Relaxed structures: HfZrN2

In strained HfZrN2, one N atom in 16 (next to 2 Hf and 4 Zr) was replaced by C, O or F. All runs used one cell of 32 atoms, in which the atoms and the lattice normal to the strained plane relaxed.

HfZrN2 (P4/mmm), under +1% of biaxial strain in the (001) plane, relaxed in PBEsol:
{"group": "P4/mmm", "cell": {"a": 3.232, "c": 4.507}, "sites": [["Hf", "1d", 0.5, 0.5, 0.5], ["N", "1b", 0, 0, 0.5], ["N", "1c", 0.5, 0.5, 0], ["Zr", "1a", 0, 0, 0]]}

C substituting for N (next to 2 Hf and 4 Zr) in HfZrN2 (P4/mmm), under +1% of biaxial strain in the (001) plane, 1 in 16, relaxed in PBEsol:
{"group": "I4/mmm", "cell": {"a": 9.141, "c": 9.042}, "sites": [["C", "2a", 0, 0, 0], ["Hf", "4d", 0, 0.5, 0.25], ["Hf", "4e", 0, 0, 0.2486], ["Hf", "8f", 0.25, 0.25, 0.25], ["N", "2b", 0, 0, 0.5], ["N", "4c", 0, 0.5, 0], ["N", "8h", 0.2496, 0.2496, 0.5], ["N", "16n", 0, 0.2507, 0.2504], ["Zr", "8i", 0, 0.2485, 0], ["Zr", "8j", 0, 0.2496, 0.5]]}

O substituting for N (next to 2 Hf and 4 Zr) in HfZrN2 (P4/mmm), under +1% of biaxial strain in the (001) plane, 1 in 16, relaxed in PBEsol:
{"group": "I4/mmm", "cell": {"a": 9.141, "c": 9.028}, "sites": [["Hf", "4d", 0, 0.5, 0.25], ["Hf", "4e", 0, 0, 0.2601], ["Hf", "8f", 0.25, 0.25, 0.25], ["N", "2b", 0, 0, 0.5], ["N", "4c", 0, 0.5, 0], ["N", "8h", 0.2487, 0.2487, 0], ["N", "16n", 0, 0.2484, 0.2487], ["O", "2a", 0, 0, 0], ["Zr", "8i", 0, 0.2598, 0], ["Zr", "8j", 0, 0.2504, 0.5]]}

F substituting for N (next to 2 Hf and 4 Zr) in HfZrN2 (P4/mmm), under +1% of biaxial strain in the (001) plane, 1 in 16, relaxed in PBEsol:
{"group": "I4/mmm", "cell": {"a": 9.141, "c": 9.082}, "sites": [["F", "2a", 0, 0, 0], ["Hf", "4d", 0, 0.5, 0.25], ["Hf", "4e", 0, 0, 0.2711], ["Hf", "8f", 0.25, 0.25, 0.25], ["N", "2b", 0, 0, 0.5], ["N", "4c", 0, 0.5, 0], ["N", "8h", 0.247, 0.247, 0], ["N", "16n", 0, 0.2468, 0.2473], ["Zr", "8i", 0, 0.2695, 0], ["Zr", "8j", 0, 0.2504, 0.5]]}
